Relaxed structures: Zr3Au2In

Films of Zr3Au2In were cut with (110) or (101) faces. Each has the bulk's composition, and bare surfaces. Indices refer to the conventional cell of the ordered crystal (P4/mmm). On the tetragonal axes of the simpler crystal in which In and Au aren't told apart, (110) is of the type {110} and (101) is of the type {301}. The in-plane lattice was held at the bulk's, and all atoms relaxed.

Zr3Au2In (P4/mmm), relaxed in r2SCAN:
{"group": "P4/mmm", "cell": {"a": 3.129, "c": 12.449}, "sites": [["Au", "2h", 0.5, 0.5, 0.1616], ["In", "1d", 0.5, 0.5, 0.5], ["Zr", "1a", 0, 0, 0], ["Zr", "2g", 0, 0, 0.3211]]}

The (110) surface of Zr3Au2In (P4/mmm), 8.7 Å film, relaxed in r2SCAN:
24
Lattice="12.45 0 0 0 4.4244 0 0 0 19.5619" pbc="T T F"
In 6.225 0 6.315
Zr 0 2.212 6.485
Zr 3.861 2.212 6.482
Zr 8.589 2.212 6.482
Au 1.975 0 6.63
Au 10.475 0 6.63
In 6.225 2.212 8.535
Zr 0 0 8.723
Zr 4.076 0 8.685
Zr 8.374 0 8.685
Au 2.021 2.212 8.674
Au 10.429 2.212 8.674
Zr 0 2.212 10.839
Au 2.021 0 10.888
Au 10.429 0 10.888
Zr 4.076 2.212 10.877
Zr 8.374 2.212 10.877
In 6.225 0 11.027
Au 1.975 2.212 12.932
Au 10.475 2.212 12.932
Zr 0 0 13.077
Zr 3.861 0 13.079
Zr 8.589 0 13.079
In 6.225 2.212 13.247

The (110) surface of Zr3Au2In (P4/mmm), 8.7 Å film, relaxed in PBEsol:
24
Lattice="12.3568 0 0 0 4.3746 0 0 0 19.5619" pbc="T T F"
In 6.178 0 6.33
Zr 0 2.187 6.54
Zr 3.839 2.187 6.512
Zr 8.518 2.187 6.512
Au 1.976 0 6.679
Au 10.381 0 6.679
In 6.178 2.187 8.541
Zr 0 0 8.742
Zr 4.056 0 8.697
Zr 8.3 0 8.697
Au 2.015 2.187 8.702
Au 10.342 2.187 8.702
Zr 0 2.187 10.82
Au 2.015 0 10.86
Au 10.342 0 10.86
Zr 4.056 2.187 10.865
Zr 8.3 2.187 10.865
In 6.178 0 11.021
Au 1.976 2.187 12.883
Au 10.381 2.187 12.883
Zr 0 0 13.022
Zr 3.839 0 13.05
Zr 8.518 0 13.05
In 6.178 2.187 13.232

The (101) surface of Zr3Au2In (P4/mmm), 12.0 Å film, relaxed in r2SCAN:
24
Lattice="12.837 0 0 0 3.1285 0 0 0 24.0303" pbc="T T F"
Au 1.376 1.564 6.474
Zr 8.09 0 6.761
In 5.489 1.564 7.321
Zr 12.123 0 7.77
Zr 2.959 0 8.335
Au 9.751 1.564 8.483
Zr 7.339 0 9.51
Au 0.833 1.564 9.727
In 4.81 1.564 10.375
Zr 11.301 0 10.616
Au 8.957 1.564 11.439
Zr 2.446 0 11.622
Zr 6.606 0 12.408
Au 0.095 1.564 12.592
Zr 10.588 0 13.414
In 4.242 1.564 13.655
Au 8.219 1.564 14.303
Zr 1.713 0 14.52
Au 12.138 1.564 15.547
Zr 6.093 0 15.695
Zr 9.767 0 16.26
In 3.563 1.564 16.709
Zr 0.962 0 17.27
Au 7.676 1.564 17.557

The (101) surface of Zr3Au2In (P4/mmm), 12.0 Å film, relaxed in PBEsol:
24
Lattice="12.7381 0 0 0 3.0933 0 0 0 24.0303" pbc="T T F"
Au 1.399 1.547 6.534
Zr 8.037 0 6.797
In 5.45 1.547 7.352
Zr 12.04 0 7.779
Zr 2.944 0 8.383
Au 9.678 1.547 8.527
Zr 7.3 0 9.534
Au 0.826 1.547 9.739
In 4.785 1.547 10.393
Zr 11.219 0 10.611
Au 8.886 1.547 11.459
Zr 2.432 0 11.616
Zr 6.55 0 12.414
Au 0.096 1.547 12.571
Zr 10.501 0 13.42
In 4.198 1.547 13.638
Au 8.156 1.547 14.291
Zr 1.683 0 14.496
Au 12.042 1.547 15.504
Zr 6.038 0 15.647
Zr 9.681 0 16.251
In 3.533 1.547 16.678
Zr 0.945 0 17.233
Au 7.583 1.547 17.496
